Relaxed structures: BiMoN3

The amount of C in a sheet of BiMoN3 was varied, by putting it in place of one N atom (1-fold site) in cells of 25 and 10 atoms. In each cell the atoms and the in-plane lattice relaxed.

A sheet of BiMoN3, relaxed in PBE (VASP):
5
Lattice="3.9959 0 0 0 3.9959 0 0 0 16.7587" pbc="T T F"
Bi 1.998 1.998 6.68
N 1.998 0 7.825
N 0 1.998 7.825
Mo 0 0 8.522
N 0 0 10.169

C substituting for N (1-fold site) in a sheet of BiMoN3, 6.67% C, relaxed in PBE (VASP):
25
Lattice="-7.9953 3.9977 0 -3.9977 -7.9953 0 0 0 16.7587" pbc="T T F"
Bi -6.001 -5.999 6.682
Bi -9.997 -1.995 6.682
Bi -5.997 -1.999 6.667
Bi -1.996 -2.003 6.682
Bi -5.992 2.002 6.682
N -4.008 -5.988 7.824
N -9.985 -3.988 7.824
N -5.996 -3.993 7.816
N -1.999 -3.998 7.838
N -7.991 -1.999 7.816
N -4.002 -1.998 7.816
N -5.997 -0.004 7.816
N -2.008 -0.01 7.824
N -7.985 1.99 7.824
N -3.998 1.999 7.838
Mo -7.984 -3.998 8.521
Mo -3.998 -3.986 8.521
Mo -7.995 -0.012 8.521
Mo -4.009 0 8.521
Mo 0 0 8.48
N -7.98 -3.989 10.17
N -4.007 -3.982 10.17
N -7.986 -0.015 10.17
N -4.013 -0.009 10.17
C 0 0 10.227

C substituting for N (1-fold site) in a sheet of BiMoN3, 16.7% C, relaxed in PBE (VASP):
10
Lattice="-3.9944 3.9944 0 -3.9944 -3.9944 0 0 0 16.7587" pbc="T T F"
Bi -1.997 -1.997 6.675
Bi -1.997 1.997 6.675
N -3.994 -1.99 7.822
N -5.985 0 7.822
N -2.004 0 7.822
N -3.994 1.99 7.822
Mo -3.994 0 8.526
Mo 0 0 8.467
N -3.994 0 10.179
C 0 0 10.231
